Relaxed structures: CdSe2

One point defect at a time was put into CdSe2: Cd vacancy; Se-on-Cd antisite. The perfect cell has 24 atoms. Its lattice was held, and the atoms relaxed.

CdSe2 (Pa-3), relaxed in r2SCAN (VASP):
{"group": "Pa-3", "cell": {"a": 6.682}, "sites": [["Cd", "4a", 0, 0, 0], ["Se", "8c", 0.1024, 0.6024, 0.8976]]}

CdSe2 (Pa-3), relaxed in PBEsol (GPAW):
{"group": "Pa-3", "cell": {"a": 6.598}, "sites": [["Cd", "4a", 0, 0, 0], ["Se", "8c", 0.1041, 0.6041, 0.8959]]}

A neutral Cd vacancy in CdSe2 (Pa-3), 24-atom cell, relaxed in r2SCAN (VASP):
{"group": "R-3", "cell": {"a": 9.45, "c": 23.148}, "sites": [["Cd", "3a", 0, 0, 0], ["Cd", "9d", 0, 0.5, 0.5], ["Cd", "9e", 0, 0.5, 0], ["Se", "6c", 0, 0, 0.1998], ["Se", "6c", 0, 0, 0.3017], ["Se", "18f", 0.028, 0.2614, 0.5648], ["Se", "18f", 0.0372, 0.2648, 0.0664]]}

A neutral Cd vacancy in CdSe2 (Pa-3), 24-atom cell, relaxed in PBEsol (GPAW):
{"group": "R-3", "cell": {"a": 9.331, "c": 22.857}, "sites": [["Cd", "3a", 0, 0, 0], ["Cd", "9d", 0, 0.5, 0.5], ["Cd", "9e", 0, 0.5, 0], ["Se", "6c", 0, 0, 0.199], ["Se", "6c", 0, 0, 0.3026], ["Se", "18f", 0.0259, 0.2567, 0.5633], ["Se", "18f", 0.0357, 0.2644, 0.0662]]}

A neutral Se-on-Cd antisite in CdSe2 (Pa-3), 24-atom cell, relaxed in r2SCAN (VASP):
{"group": "R-3", "cell": {"a": 9.45, "c": 23.148}, "sites": [["Cd", "3a", 0, 0, 0], ["Cd", "9d", 0, 0.5, 0.5], ["Cd", "9e", 0, 0.5, 0], ["Se", "3b", 0, 0, 0.5], ["Se", "6c", 0, 0, 0.1992], ["Se", "6c", 0, 0, 0.3016], ["Se", "18f", 0.027, 0.2625, 0.0662], ["Se", "18f", 0.0321, 0.2659, 0.5665]]}

A neutral Se-on-Cd antisite in CdSe2 (Pa-3), 24-atom cell, relaxed in PBEsol (GPAW):
{"group": "R-3", "cell": {"a": 9.331, "c": 22.857}, "sites": [["Cd", "3a", 0, 0, 0], ["Cd", "9d", 0, 0.5, 0.5], ["Cd", "9e", 0, 0.5, 0], ["Se", "3b", 0, 0, 0.5], ["Se", "6c", 0, 0, 0.1982], ["Se", "6c", 0, 0, 0.3024], ["Se", "18f", 0.0239, 0.2613, 0.0658], ["Se", "18f", 0.0299, 0.2627, 0.5658]]}
